Crystal record: CdHg2ZnTe4 (Amm2)

CdHg2ZnTe4 was built from Cd3ZnTe4 (Amm2; itself made from CdTe by substitution) by replacing 66.7% of the Cd by Hg in an ordered pattern.

Method
r2SCAN: meta-GGA DFT (our DFT code), gave the structure
HSE06: hybrid DFT (our DFT code), relaxed for itself
PBEsol: plane-wave DFT (our DFT code), relaxed for itself

Computing times, on virtual CPUs of a shared AMD EPYC server
Method | k-points | One run
r2SCAN (our DFT code) | 6×4×4 | 1.7 min on 1 CPU
PBEsol (our DFT code) | 6×4×4 | 56 s on 1 CPU
rSCAN (GPAW) | 6×4×4 | not given
HSE06 (our DFT code) | 4×2×2 | 91 s on 1 CPU
One run is the wall time to compute the 8-atom cell from scratch, at fixed geometry with those k-points, plus any analysis of its bands, orbitals and charges, which differs between methods. Semilocal runs correct the energies, forces and stresses of HSE06 (our DFT code) for a coarse k-mesh, and a single run's time leaves them out.

Spin-orbit coupling is left out of the properties listed below, though the crystal holds Hg and Te. The HSE06 k-mesh is coarse, which can put its gap about 0.1 eV off.

Structure
data_CdHg2ZnTe4
_symmetry_space_group_name_H-M 'Amm2'
_symmetry_Int_Tables_number 38
_cell_length_a 4.559
_cell_length_b 9.14
_cell_length_c 12.899
_cell_angle_alpha 90
_cell_angle_beta 90
_cell_angle_gamma 90
loop_
_atom_site_label
_atom_site_fract_x
_atom_site_fract_y
_atom_site_fract_z
Zn1 0.5 0 0.0001
Hg1 0 0.2465 0.2498
Cd1 0.5 0 0.4987
Te1 0 0 0.6248
Te2 0 0 0.1145
Te3 0.5 0.2604 0.3811

Zn has 4 Te at 2.67 to 2.72 Å; Cd has 4 Te at 2.80 to 2.82 Å; Hg has 4 Te at 2.82 to 2.85 Å.

Stability
At 0 K, r2SCAN finds no imaginary vibration at the zone centre.

Properties
Band gap (eV): r2SCAN gives 0.31, HSE06 gives 0.73, PBEsol gives 0.00
Formation energy (eV/atom): r2SCAN gives −0.366, HSE06 gives −0.434, PBEsol gives −0.255
Volume per atom (Å³): r2SCAN gives 33.60, HSE06 gives 33.69, PBEsol gives 32.69
Bulk modulus (GPa): PBEsol gives 43
Harmonic-mean electron mass (m_e): r2SCAN gives 0.032, HSE06 gives 0.055
Harmonic-mean hole mass (m_e): r2SCAN gives 0.08, HSE06 gives 0.14

In r2SCAN the gap is direct; the valence edge is mainly Te p; the conduction edge is mainly Hg s and Te s.